Trigonal SrCa2LaNi8 from first principles

This crystal was derived from Ca3LaNi8 (R3m) by replacing 33.3% of the Ca by Sr in an ordered pattern.

How was it computed?
The geometry is from r2SCAN (VASP, 450 eV cutoff) under symmetry constraints. Values from PBEsol (VASP) and the machine-learned potential SevenNet-0 follow a separate relaxation.

Computing times, on virtual CPUs of a shared Intel Xeon server
Method | k-points | One run
r2SCAN (VASP) | 8×8×8 | 4 min on 16 CPUs
PBEsol (VASP) | 8×8×8 | 2.5 min on 8 CPUs
TM (VASP) | 8×8×8 | 27 min on 16 CPUs
SevenNet-0 | n/a | under 1 s on 1 CPU
One run is the wall time to compute the 12-atom cell from scratch, at fixed geometry with those k-points, plus any analysis of its bands, orbitals and charges, which differs between methods.

The properties listed below are for a state with no moment on Ni. The density of states is a broadened average over interpolated bands, and can be 20% or more from the value at the Fermi level itself. The k-mesh alone can make changes of about 3% in the density of states, so its trend here is hardly resolved.

Where are the atoms?
The crystal is trigonal (R3m). Its primitive cell in extended XYZ format, in Å:
12
Lattice="-2.5483 4.4137 0 2.5483 4.4137 0 2.5483 -1.4712 -8.3818" pbc="T T T"
Sr 2.548 4.414 -0.001
Ca 2.548 4.414 -3.114
Ca 0 5.885 -4.047
Ni 2.548 4.414 -7.784
Ni 0 2.942 -3.591
Ni 3.818 3.681 -5.642
Ni 1.278 3.68 -5.642
Ni 2.548 5.88 -5.642
Ni 1.278 2.205 -1.552
Ni 1.27 6.618 -1.552
Ni 0 4.418 -1.552
La 2.548 1.471 -7.199

What is known of its stability?
At 0 K, SevenNet-0 finds no imaginary vibration in a supercell of 48 atoms. Its r2SCAN energy of mixing from Ca3LaNi8 and Sr3LaNi8 in the R3m structure is +4 meV/atom.

What does the calculation predict?
Formation energy (eV/atom): r2SCAN gives −0.109, PBEsol gives −0.168, SevenNet-0 gives −0.183
Volume per atom (Å³): r2SCAN gives 15.71, PBEsol gives 15.31, SevenNet-0 gives 16.08
Bulk modulus (GPa): SevenNet-0 gives 92
Density of states within 0.4 eV of E_F (states/eV per atom): r2SCAN gives 0.74, PBEsol gives 0.76

It has no band gap in r2SCAN, and the states at the Fermi level are mainly Ni d. r2SCAN in the program GPAW has no result, as it didn't converge within the allowed steps.